Relaxed structures: SrLuCuS3

One point defect at a time was put into SrLuCuS3: Cu vacancy; Lu vacancy. The perfect cell has 36 atoms. Its lattice was held, and the atoms relaxed.

SrLuCuS3 (Cmcm), relaxed in PBEsol (VASP):
{"group": "Cmcm", "cell": {"a": 3.843, "b": 12.806, "c": 9.877}, "sites": [["Cu", "4c", 0, 0.4717, 0.25], ["Lu", "4a", 0, 0, 0], ["S", "4c", 0, 0.0748, 0.25], ["S", "8f", 0, 0.3639, 0.0638], ["Sr", "4c", 0, 0.2516, 0.75]]}

A neutral Cu vacancy in SrLuCuS3 (Cmcm), 36-atom cell, relaxed in PBEsol (VASP):
{"group": "Amm2", "cell": {"a": 9.877, "b": 11.53, "c": 12.806}, "sites": [["Cu", "2b", 0.5, 0, 0.8612], ["Cu", "4d", 0, 0.1655, 0.3057], ["Cu", "4e", 0.5, 0.1658, 0.3609], ["Lu", "4c", 0.2498, 0, 0.3342], ["Lu", "8f", 0.2453, 0.1644, 0.8317], ["S", "2a", 0, 0, 0.4084], ["S", "2b", 0.5, 0, 0.2583], ["S", "4c", 0.1929, 0, 0.6958], ["S", "4c", 0.3144, 0, 0.9692], ["S", "4d", 0, 0.1726, 0.91], ["S", "4e", 0.5, 0.1676, 0.7606], ["S", "8f", 0.1857, 0.1654, 0.1971], ["S", "8f", 0.3149, 0.1673, 0.4685], ["Sr", "2a", 0, 0, 0.0767], ["Sr", "2b", 0.5, 0, 0.5883], ["Sr", "4d", 0, 0.1635, 0.5861], ["Sr", "4e", 0.5, 0.1676, 0.084]]}

A neutral Lu vacancy in SrLuCuS3 (Cmcm), 36-atom cell, relaxed in PBEsol (VASP):
{"group": "C2/m", "cell": {"a": 12.806, "b": 11.53, "c": 9.877, "beta": 90.0}, "sites": [["Cu", "4i", 0.0282, 0.5, 0.7509], ["Cu", "8j", 0.0302, 0.1644, 0.7571], ["Lu", "2c", 0, 0, 0.5], ["Lu", "4g", 0, 0.3309, 0], ["Lu", "4h", 0, 0.3336, 0.5], ["S", "4i", 0.0649, 0, 0.2446], ["S", "4i", 0.1358, 0.5, 0.9363], ["S", "4i", 0.1359, 0.5, 0.5649], ["S", "8j", 0.0735, 0.3337, 0.2505], ["S", "8j", 0.136, 0.1672, 0.5656], ["S", "8j", 0.1422, 0.179, 0.9336], ["Sr", "4i", 0.2454, 0, 0.7692], ["Sr", "8j", 0.2436, 0.1635, 0.2471]]}
